La2PdPtPAsO2 (Pmm2)

La2PdPtPAsO2 was derived from La2Pd2PAsO2 (P4mm) by replacing 50% of the Pd by Pt in an ordered pattern.

Method
VASP relaxed the cell in r2SCAN, with PBE PAW potentials (O, P, As, Pd, La, Pt), a 520 eV cutoff, Gaussian smearing of 0.1 eV. That geometry also served for the hybrid HSE06 (VASP). A copy was also relaxed with PBEsol (VASP) and the machine-learned potential CHGNet 0.3.0.

Computing times, on virtual CPUs of a shared Intel Xeon server
Method | k-points | One run
r2SCAN (VASP) | 10×10×5 | not given
PBEsol (VASP) | 10×10×5 | not given
MS-PBEl (VASP) | 10×10×5 | not given
HSE06 (VASP) | 8×8×4 | not given
CHGNet 0.3.0 | n/a | under 1 s on 1 CPU
PBEsol+DMFT (w2dynamics) | 8×8×4 | 7.3 min on 8 CPUs
One run is the wall time to compute the 8-atom cell from scratch, at fixed geometry with those k-points, plus any analysis of its bands, orbitals and charges, which differs between methods. HSE06 (VASP) takes its exact exchange from every second k-point along each axis. DMFT's k-points and times are for primitive cells, which can have fewer atoms, and one run covers its bands and all the iterations of its loop.

The formation energy's elemental references include orthorhombic P. HSE06 tends to make a metal's bands too wide and its moments too large, so a GGA is often nearer to measurement. The density of states is a broadened average over interpolated bands, and can be 20% or more from the value at the Fermi level itself.

Structure
The crystal is orthorhombic (Pmm2). Its primitive cell in extended XYZ format, in Å:
8
Lattice="0 -4.2018 0 -4.2206 0 0 0 0 -8.276" pbc="T T T"
O -2.11 0 -7.117
O 0 -2.101 -7.118
P -2.11 -2.101 -1.781
As 0 0 -4.267
Pt -2.11 0 -2.898
Pd 0 -2.101 -2.895
La 0 0 -8.274
La -2.11 -2.101 -5.963

Properties
Property | Method and value
Formation energy (eV/atom) | r2SCAN gives −2.124, PBEsol gives −1.977
Volume per atom (Å³) | r2SCAN gives 18.35, PBEsol gives 17.73, CHGNet 0.3.0 gives 19.89
Density of states at E_F (states/eV per atom) | r2SCAN gives 0.36, HSE06 gives 0.26, PBEsol gives 0.39

It has no band gap in r2SCAN. It has none in HSE06 either. Dynamical mean-field theory (PBEsol+DMFT in w2dynamics; U = 5.2 eV and J = 0.7 eV on Pd d; a static U of 2 eV on As p and 8 eV on O p and 2 eV on P p; no 4f states) describes the paramagnet at 600 K. Such results depend on U and J, and some true Mott insulators stay metals. The paramagnet is a Fermi liquid. It has a mass enhancement of 1.0 and no large unscreened d moment.

Stability
At 0 K, CHGNet 0.3.0 finds it unstable, with imaginary vibration at the zone centre (down to 47i cm⁻¹).